Na2La4Ta2S11O (P1)

This crystal was modelled from NaLa2TaO6 (P21/c) by replacing 91.7% of the O by S in an ordered pattern.

How was it computed?
The DFT code relaxed the cell in r2SCAN, with the DFT code's soft PAW datasets, plane waves to 500 eV, Gaussian smearing of 0.02 eV. That geometry also served for the hybrid HSE06.

Computing times, on virtual CPUs of a shared AMD EPYC server
Method | k-points | One run
r2SCAN | 5×4×3 | 3.4 min on 2 CPUs
HSE06 | 3×2×2 | 2.1 min on 2 CPUs
One run is the wall time to compute the 20-atom cell from scratch, at fixed geometry with those k-points, plus any analysis of its bands, orbitals and charges, which differs between methods.

The formation energy's elemental references include the S8 molecule. A static permittivity above about 25 can be sensitive to the pseudopotential for Ta. Programs then differ by 10 to 40%, and two that agree can share an error.

What does the calculation predict?
Method | Band gap (eV) | Formation energy (eV/atom) | Volume per atom (Å³) | Mean static permittivity
r2SCAN | 1.72 | −2.015 | 22.76 | 26.5
HSE06 | 2.25 | n/a | n/a | n/a

In r2SCAN the gap is indirect; the valence edge is mainly S p.

What is known of its stability?
At 0 K, r2SCAN finds no imaginary vibration at the zone centre, though the machine-learned potential MACE-MPA-0+D3(BJ) finds a vibration that is very soft or unstable. Its r2SCAN energy of mixing from NaLa2TaO6 and NaLa2TaS6 in the P21/c structure is +16 meV/atom.

Where are the atoms?
The crystal is triclinic (P1). Its primitive cell in fractional coordinates:
a, b, c = 6.511, 7.264, 11.705 Å; α, β, γ = 90.19°, 124.68°, 89.7°
S 0.118 0.6627 0.9438
S 0.8658 0.3246 0.0661
S 0.8804 0.1582 0.5582
S 0.262 0.208 0.9381
S 0.7124 0.7977 0.0669
S 0.7175 0.7006 0.5581
S 0.2937 0.3043 0.4401
S 0.3922 0.5423 0.7695
S 0.6177 0.4637 0.2421
S 0.5902 0.0257 0.7264
S 0.399 0.9687 0.2579
O 0.1708 0.8705 0.4072
Na 0.0108 0.5005 0.505
Na 0.9805 0.9974 0.997
La 0.2102 0.6125 0.2482
La 0.7749 0.3929 0.7396
La 0.8221 0.0898 0.2709
La 0.2061 0.8992 0.7681
Ta 0.498 0.4909 0.0061
Ta 0.4777 0.9897 0.4908